Relaxed structures: HfNbSn

In HfNbSn, every Nb atom was replaced by Ti, Zr or Mo. Each began in the structure of HfNbSn, and the atoms and the lattice relaxed within its symmetry.

HfNbSn (I4mm), relaxed in PBEsol (our DFT code):
{"group": "I4mm", "cell": {"a": 3.591, "c": 9.227}, "sites": [["Hf", "2a", 0, 0, 0.9998], ["Nb", "2a", 0, 0, 0.6632], ["Sn", "2a", 0, 0, 0.3254]]}

HfNbSn (I4mm), relaxed in LDA (VASP):
{"group": "I4mm", "cell": {"a": 3.571, "c": 9.167}, "sites": [["Hf", "2a", 0, 0, 0.0002], ["Nb", "2a", 0, 0, 0.6625], ["Sn", "2a", 0, 0, 0.3257]]}

HfNbSn (I4mm), relaxed in OFR2 (VASP):
{"group": "I4mm", "cell": {"a": 3.597, "c": 9.228}, "sites": [["Hf", "2a", 0, 0, 0.9995], ["Nb", "2a", 0, 0, 0.6635], ["Sn", "2a", 0, 0, 0.3254]]}

HfNbSn (I4mm), relaxed in r2SCAN+SOC (our DFT code):
{"group": "I4mm", "cell": {"a": 3.619, "c": 9.29}, "sites": [["Hf", "2a", 0, 0, 0.9993], ["Nb", "2a", 0, 0, 0.6638], ["Sn", "2a", 0, 0, 0.3253]]}

HfNbSn (I4mm), relaxed in HSE06 (our DFT code):
{"group": "I4mm", "cell": {"a": 3.614, "c": 9.293}, "sites": [["Hf", "2a", 0, 0, 0.9996], ["Nb", "2a", 0, 0, 0.6642], ["Sn", "2a", 0, 0, 0.3246]]}

HfNbSn (I4mm), relaxed in optB88-vdW (CP2K):
{"group": "I4mm", "cell": {"a": 3.651, "c": 9.402}, "sites": [["Hf", "2a", 0, 0, 0.0016], ["Nb", "2a", 0, 0, 0.6616], ["Sn", "2a", 0, 0, 0.3252]]}

HfTiSn (I4mm), relaxed in PBEsol (our DFT code):
{"group": "I4mm", "cell": {"a": 3.538, "c": 9.351}, "sites": [["Hf", "2a", 0, 0, 0.9991], ["Sn", "2a", 0, 0, 0.3231], ["Ti", "2a", 0, 0, 0.6661]]}

HfTiSn (I4mm), relaxed in LDA (VASP):
{"group": "I4mm", "cell": {"a": 3.511, "c": 9.261}, "sites": [["Hf", "2a", 0, 0, 0.9995], ["Sn", "2a", 0, 0, 0.3232], ["Ti", "2a", 0, 0, 0.6657]]}

HfTiSn (I4mm), relaxed in OFR2 (VASP):
{"group": "I4mm", "cell": {"a": 3.545, "c": 9.365}, "sites": [["Hf", "2a", 0, 0, 0.9987], ["Sn", "2a", 0, 0, 0.3233], ["Ti", "2a", 0, 0, 0.6664]]}

HfTiSn (I4mm), relaxed in r2SCAN+SOC (our DFT code):
{"group": "I4mm", "cell": {"a": 3.563, "c": 9.434}, "sites": [["Hf", "2a", 0, 0, 0.9988], ["Sn", "2a", 0, 0, 0.3231], ["Ti", "2a", 0, 0, 0.6665]]}

HfTiSn (I4mm), relaxed in HSE06 (our DFT code):
{"group": "I4mm", "cell": {"a": 3.555, "c": 9.466}, "sites": [["Hf", "2a", 0, 0, 0.9989], ["Sn", "2a", 0, 0, 0.322], ["Ti", "2a", 0, 0, 0.6675]]}

HfTiSn (I4mm), relaxed in optB88-vdW (CP2K):
{"group": "I4mm", "cell": {"a": 3.593, "c": 9.557}, "sites": [["Hf", "2a", 0, 0, 0.0009], ["Sn", "2a", 0, 0, 0.3228], ["Ti", "2a", 0, 0, 0.6647]]}

HfZrSn (I4mm), relaxed in PBEsol (our DFT code):
{"group": "I4mm", "cell": {"a": 3.664, "c": 9.6}, "sites": [["Hf", "2a", 0, 0, 0.9929], ["Sn", "2a", 0, 0, 0.3298], ["Zr", "2a", 0, 0, 0.6657]]}

HfZrSn (I4mm), relaxed in LDA (VASP):
{"group": "I4mm", "cell": {"a": 3.642, "c": 9.51}, "sites": [["Hf", "2a", 0, 0, 0.9931], ["Sn", "2a", 0, 0, 0.33], ["Zr", "2a", 0, 0, 0.6654]]}

HfZrSn (I4mm), relaxed in OFR2 (VASP):
{"group": "I4mm", "cell": {"a": 3.669, "c": 9.637}, "sites": [["Hf", "2a", 0, 0, 0.9924], ["Sn", "2a", 0, 0, 0.3304], ["Zr", "2a", 0, 0, 0.6657]]}

HfZrSn (I4mm), relaxed in r2SCAN+SOC (our DFT code):
{"group": "I4mm", "cell": {"a": 3.69, "c": 9.718}, "sites": [["Hf", "2a", 0, 0, 0.9923], ["Sn", "2a", 0, 0, 0.3304], ["Zr", "2a", 0, 0, 0.6657]]}

HfZrSn (I4mm), relaxed in HSE06 (our DFT code):
{"group": "I4mm", "cell": {"a": 3.684, "c": 9.745}, "sites": [["Hf", "2a", 0, 0, 0.9925], ["Sn", "2a", 0, 0, 0.3297], ["Zr", "2a", 0, 0, 0.6662]]}

HfZrSn (I4mm), relaxed in optB88-vdW (CP2K):
{"group": "I4mm", "cell": {"a": 3.718, "c": 9.797}, "sites": [["Hf", "2a", 0, 0, 0.9943], ["Sn", "2a", 0, 0, 0.3296], ["Zr", "2a", 0, 0, 0.6645]]}

HfMoSn (I4mm), relaxed in PBEsol (our DFT code):
{"group": "I4mm", "cell": {"a": 3.514, "c": 9.127}, "sites": [["Hf", "2a", 0, 0, 0.0053], ["Mo", "2a", 0, 0, 0.6598], ["Sn", "2a", 0, 0, 0.3233]]}

HfMoSn (I4mm), relaxed in LDA (VASP):
{"group": "I4mm", "cell": {"a": 3.489, "c": 9.078}, "sites": [["Hf", "2a", 0, 0, 0.006], ["Mo", "2a", 0, 0, 0.6589], ["Sn", "2a", 0, 0, 0.3235]]}

HfMoSn (I4mm), relaxed in OFR2 (VASP):
{"group": "I4mm", "cell": {"a": 3.524, "c": 9.109}, "sites": [["Hf", "2a", 0, 0, 0.0049], ["Mo", "2a", 0, 0, 0.66], ["Sn", "2a", 0, 0, 0.3234]]}

HfMoSn (I4mm), relaxed in r2SCAN+SOC (our DFT code):
{"group": "I4mm", "cell": {"a": 3.544, "c": 9.158}, "sites": [["Hf", "2a", 0, 0, 0.0046], ["Mo", "2a", 0, 0, 0.6607], ["Sn", "2a", 0, 0, 0.3231]]}

HfMoSn (I4mm), relaxed in HSE06 (our DFT code):
{"group": "I4mm", "cell": {"a": 3.539, "c": 9.143}, "sites": [["Hf", "2a", 0, 0, 0.0048], ["Mo", "2a", 0, 0, 0.6615], ["Sn", "2a", 0, 0, 0.3221]]}

HfMoSn (I4mm), relaxed in optB88-vdW (CP2K):
{"group": "I4mm", "cell": {"a": 3.568, "c": 9.32}, "sites": [["Hf", "2a", 0, 0, 0.0077], ["Mo", "2a", 0, 0, 0.6572], ["Sn", "2a", 0, 0, 0.3234]]}

HfZrSn (I4mm), held on the lattice of HfNbSn, relaxed in r2SCAN (our DFT code):
{"group": "I4mm", "cell": {"a": 3.621, "c": 9.297}, "sites": [["Hf", "2a", 0, 0, 0.9925], ["Sn", "2a", 0, 0, 0.33], ["Zr", "2a", 0, 0, 0.6659]]}

HfZrSn (I4mm), held on the lattice of HfNbSn, relaxed in PBEsol (our DFT code):
{"group": "I4mm", "cell": {"a": 3.591, "c": 9.227}, "sites": [["Hf", "2a", 0, 0, 0.9927], ["Sn", "2a", 0, 0, 0.3297], ["Zr", "2a", 0, 0, 0.666]]}

HfZrSn (I4mm), held on the lattice of HfNbSn, relaxed in LDA (VASP):
{"group": "I4mm", "cell": {"a": 3.571, "c": 9.167}, "sites": [["Hf", "2a", 0, 0, 0.9927], ["Sn", "2a", 0, 0, 0.3298], ["Zr", "2a", 0, 0, 0.6659]]}

HfZrSn (I4mm), held on the lattice of HfNbSn, relaxed in OFR2 (VASP):
{"group": "I4mm", "cell": {"a": 3.597, "c": 9.228}, "sites": [["Hf", "2a", 0, 0, 0.9925], ["Sn", "2a", 0, 0, 0.33], ["Zr", "2a", 0, 0, 0.6659]]}

HfZrSn (I4mm), held on the lattice of HfNbSn, relaxed in r2SCAN+SOC (our DFT code):
{"group": "I4mm", "cell": {"a": 3.619, "c": 9.29}, "sites": [["Hf", "2a", 0, 0, 0.9925], ["Sn", "2a", 0, 0, 0.3301], ["Zr", "2a", 0, 0, 0.6658]]}

HfZrSn (I4mm), held on the lattice of HfNbSn, relaxed in HSE06 (our DFT code):
{"group": "I4mm", "cell": {"a": 3.614, "c": 9.293}, "sites": [["Hf", "2a", 0, 0, 0.9926], ["Sn", "2a", 0, 0, 0.3296], ["Zr", "2a", 0, 0, 0.6662]]}

HfZrSn (I4mm), held on the lattice of HfNbSn, relaxed in optB88-vdW (CP2K):
{"group": "I4mm", "cell": {"a": 3.651, "c": 9.406}, "sites": [["Hf", "2a", 0, 0, 0.9939], ["Sn", "2a", 0, 0, 0.3295], ["Zr", "2a", 0, 0, 0.665]]}
